Relaxed structures: RuCoNi2Si8

Shear strain was applied to RuCoNi2Si8 between [1-100] and [0001]. The strain is the decrease of the right angle between them, in hundredths of a radian. Only the atoms relaxed in the strained cells.

RuCoNi2Si8 (R3m), unstable to distortion according to a learned potential, relaxed in r2SCAN (VASP):
{"group": "R3m", "cell": {"a": 3.802, "c": 38.138}, "sites": [["Co", "3a", 0, 0, 0.7534], ["Ni", "3a", 0, 0, 0.2465], ["Ni", "3a", 0, 0, 0.5004], ["Ru", "3a", 0, 0, 0.9992], ["Si", "3a", 0, 0, 0.0651], ["Si", "3a", 0, 0, 0.186], ["Si", "3a", 0, 0, 0.3087], ["Si", "3a", 0, 0, 0.4377], ["Si", "3a", 0, 0, 0.5612], ["Si", "3a", 0, 0, 0.6938], ["Si", "3a", 0, 0, 0.8122], ["Si", "3a", 0, 0, 0.9357]]}

RuCoNi2Si8 (R3m), +0.75% shear strain between [1-100] and [0001], relaxed in PBEsol (VASP):
{"group": "Cm", "cell": {"a": 6.591, "b": 3.805, "c": 12.867, "beta": 99.4}, "sites": [["Co", "2a", 0.2471, 0, 0.7401], ["Ni", "2a", 0.0001, 0.5, 0.4991], ["Ni", "2a", 0.2529, 0.5, 0.2601], ["Ru", "2a", 0.0004, 0, 0.0018], ["Si", "2a", 0.0634, 0.5, 0.6873], ["Si", "2a", 0.0641, 0, 0.1926], ["Si", "2a", 0.1878, 0, 0.5636], ["Si", "2a", 0.19, 0.5, 0.0728], ["Si", "2a", 0.307, 0, 0.9197], ["Si", "2a", 0.3149, 0.5, 0.4421], ["Si", "2a", 0.4348, 0.5, 0.8048], ["Si", "2a", 0.4378, 0, 0.3161]]}

RuCoNi2Si8 (R3m), +1.5% shear strain between [1-100] and [0001], relaxed in PBEsol (VASP):
{"group": "Cm", "cell": {"a": 6.591, "b": 3.805, "c": 12.851, "beta": 98.98}, "sites": [["Co", "2a", 0.2475, 0, 0.7401], ["Ni", "2a", 0.0003, 0.5, 0.4991], ["Ni", "2a", 0.2525, 0.5, 0.2601], ["Ru", "2a", 0.0001, 0, 0.0018], ["Si", "2a", 0.0641, 0, 0.1926], ["Si", "2a", 0.0643, 0.5, 0.6873], ["Si", "2a", 0.1875, 0, 0.5636], ["Si", "2a", 0.1891, 0.5, 0.0728], ["Si", "2a", 0.3074, 0, 0.9197], ["Si", "2a", 0.3155, 0.5, 0.4421], ["Si", "2a", 0.4347, 0.5, 0.8048], ["Si", "2a", 0.437, 0, 0.3161]]}

RuCoNi2Si8 (R3m), +2.25% shear strain between [1-100] and [0001], relaxed in PBEsol (VASP):
{"group": "Cm", "cell": {"a": 6.591, "b": 3.805, "c": 12.836, "beta": 98.56}, "sites": [["Co", "2a", 0.2477, 0, 0.7401], ["Ni", "2a", 0.0006, 0.5, 0.4991], ["Ni", "2a", 0.2522, 0.5, 0.2601], ["Ru", "2a", 0.4999, 0.5, 0.0018], ["Si", "2a", 0.0641, 0, 0.1926], ["Si", "2a", 0.0652, 0.5, 0.6874], ["Si", "2a", 0.1874, 0, 0.5636], ["Si", "2a", 0.1881, 0.5, 0.0728], ["Si", "2a", 0.3078, 0, 0.9197], ["Si", "2a", 0.3163, 0.5, 0.4421], ["Si", "2a", 0.4345, 0.5, 0.8048], ["Si", "2a", 0.4362, 0, 0.3161]]}

RuCoNi2Si8 (R3m), +2.25% shear strain between [1-100] and [0001], relaxed in r2SCAN (VASP):
{"group": "Cm", "cell": {"a": 6.585, "b": 3.802, "c": 12.853, "beta": 98.54}, "sites": [["Co", "2a", 0.2477, 0, 0.7398], ["Ni", "2a", 0.0006, 0.5, 0.4988], ["Ni", "2a", 0.2521, 0.5, 0.2604], ["Ru", "2a", 0.0001, 0, 0.0023], ["Si", "2a", 0.0642, 0, 0.1928], ["Si", "2a", 0.065, 0.5, 0.6868], ["Si", "2a", 0.1874, 0, 0.5635], ["Si", "2a", 0.1885, 0.5, 0.0737], ["Si", "2a", 0.3074, 0, 0.9185], ["Si", "2a", 0.3164, 0.5, 0.4421], ["Si", "2a", 0.4345, 0.5, 0.8048], ["Si", "2a", 0.4361, 0, 0.3163]]}
